Relaxed structures: RhNi4

In RhNi4, every Rh atom was replaced by Co, Ir or Pt. Each began in the structure of RhNi4, and the atoms and the lattice relaxed within its symmetry.

RhNi4 (I4/mmm), spin-polarized, relaxed in LDA (our DFT code) (doubtful):
{"group": "I4/mmm", "cell": {"a": 2.51, "c": 17.132}, "sites": [["Ni", "4e", 0, 0, 0.2025], ["Ni", "4e", 0, 0, 0.3939], ["Rh", "2a", 0, 0, 0]]}

RhNi4 (I4/mmm), spin-polarized, relaxed in r2SCAN+rVV10 (our DFT code) (doubtful):
{"group": "I4/mmm", "cell": {"a": 2.536, "c": 17.437}, "sites": [["Ni", "4e", 0, 0, 0.2025], ["Ni", "4e", 0, 0, 0.394], ["Rh", "2a", 0, 0, 0]]}

CoNi4 (I4/mmm), spin-polarized, relaxed in PBEsol (VASP) (doubtful):
{"group": "I4/mmm", "cell": {"a": 2.437, "c": 17.44}, "sites": [["Co", "2a", 0, 0, 0], ["Ni", "4e", 0, 0, 0.2003], ["Ni", "4e", 0, 0, 0.4006]]}

CoNi4 (I4/mmm), spin-polarized, relaxed in LDA (our DFT code) (doubtful):
{"group": "I4/mmm", "cell": {"a": 2.412, "c": 17.234}, "sites": [["Co", "2a", 0, 0, 0], ["Ni", "4e", 0, 0, 0.2003], ["Ni", "4e", 0, 0, 0.4007]]}

CoNi4 (I4/mmm), spin-polarized, relaxed in r2SCAN+rVV10 (our DFT code) (doubtful):
{"group": "I4/mmm", "cell": {"a": 2.441, "c": 17.524}, "sites": [["Co", "2a", 0, 0, 0], ["Ni", "4e", 0, 0, 0.2008], ["Ni", "4e", 0, 0, 0.3997]]}

IrNi4 (I4/mmm), spin-polarized, relaxed in LDA (our DFT code) (doubtful):
{"group": "I4/mmm", "cell": {"a": 2.555, "c": 16.72}, "sites": [["Ir", "2a", 0, 0, 0], ["Ni", "4e", 0, 0, 0.203], ["Ni", "4e", 0, 0, 0.394]]}

IrNi4 (I4/mmm), spin-polarized, relaxed in r2SCAN+rVV10 (our DFT code) (doubtful):
{"group": "I4/mmm", "cell": {"a": 2.562, "c": 17.304}, "sites": [["Ir", "2a", 0, 0, 0], ["Ni", "4e", 0, 0, 0.203], ["Ni", "4e", 0, 0, 0.3938]]}

PtNi4 (I4/mmm), spin-polarized, relaxed in LDA (our DFT code):
{"group": "I4/mmm", "cell": {"a": 2.57, "c": 16.828}, "sites": [["Ni", "4e", 0, 0, 0.2034], ["Ni", "4e", 0, 0, 0.3907], ["Pt", "2a", 0, 0, 0]]}

PtNi4 (I4/mmm), spin-polarized, relaxed in r2SCAN+rVV10 (our DFT code):
{"group": "I4/mmm", "cell": {"a": 2.595, "c": 17.122}, "sites": [["Ni", "4e", 0, 0, 0.2028], ["Ni", "4e", 0, 0, 0.3912], ["Pt", "2a", 0, 0, 0]]}

CoNi4 (I4/mmm), held on the lattice of RhNi4, spin-polarized, relaxed in PBEsol (VASP) (doubtful):
{"group": "I4/mmm", "cell": {"a": 2.533, "c": 17.357}, "sites": [["Co", "2a", 0, 0, 0], ["Ni", "4e", 0, 0, 0.2005], ["Ni", "4e", 0, 0, 0.4009]]}

CoNi4 (I4/mmm), held on the lattice of RhNi4, spin-polarized, relaxed in LDA (our DFT code) (doubtful):
{"group": "I4/mmm", "cell": {"a": 2.51, "c": 17.132}, "sites": [["Co", "2a", 0, 0, 0], ["Ni", "4e", 0, 0, 0.2004], ["Ni", "4e", 0, 0, 0.4009]]}

CoNi4 (I4/mmm), held on the lattice of RhNi4, spin-polarized, relaxed in r2SCAN+rVV10 (our DFT code) (doubtful):
{"group": "I4/mmm", "cell": {"a": 2.536, "c": 17.436}, "sites": [["Co", "2a", 0, 0, 0], ["Ni", "4e", 0, 0, 0.2009], ["Ni", "4e", 0, 0, 0.3997]]}
